Monoclinic SrNb2S6 from first principles

This crystal was built from SrNb2O6 (C2/m) by replacing O by S.

The geometry is from r2SCAN (our DFT code, 500 eV cutoff) under symmetry constraints. Single-point runs followed with the hybrid HSE06 (VASP). Values from PBEsol (our DFT code) follow a separate relaxation.

Computing times, on virtual CPUs of a shared Intel Xeon server
Method | k-points | One run
r2SCAN (our DFT code) | 6×6×3 | 2.2 min on 1 CPU
PBEsol (our DFT code) | 6×6×3 | 60 s on 1 CPU
r2SCAN (our DFT code, second run) | 6×6×3 | 2.5 min on 2 CPUs
HSE06 (VASP) | 3×3×2 | not given
One run is the wall time to compute the 9-atom cell from scratch, at fixed geometry with those k-points, plus any analysis of its bands, orbitals and charges, which differs between methods.

A machine-learned potential finds that this structure, once disturbed, distorts and gains at least 15 meV per atom. The formation energy's elemental references include the S8 molecule.

The crystal is monoclinic (C2/m). Its primitive cell in extended XYZ format, in Å:
9
Lattice="5.9623 -2.3385 0.0306 5.9623 2.3385 0.0306 -3.7195 0 8.3218" pbc="T T T"
S -2.431 0 5.661
S 10.636 0 2.722
S 1.997 0 3.76
S 6.208 0 4.623
S 0.636 0 7.324
S 7.57 0 1.059
Sr 0 0 0
Nb -0.201 0 5.222
Nb 8.406 0 3.161

Sr has 6 S at 2.96 to 3.02 Å; Nb has 6 S at 2.26 to 2.78 Å.

At 0 K, r2SCAN finds no imaginary vibration at the zone centre, though the machine-learned potential SevenNet-0 finds it unstable, with imaginary vibration at the zone centre (down to 29i cm⁻¹).

Property | r2SCAN | HSE06 | PBEsol
Band gap (eV) | 1.23 | 1.73 | 0.84
Formation energy (eV/atom) | −1.292 | n/a | −1.087
Volume per atom (Å³) | 25.84 | n/a | 24.97
Mean static permittivity | 22.3 | n/a | n/a
Bulk modulus (GPa) | n/a | n/a | 39
Harmonic-mean electron mass (m_e) | 0.976 | n/a | 0.821

In r2SCAN the gap is indirect; the valence edge is mainly S p; the conduction edge is mainly Nb d and S p.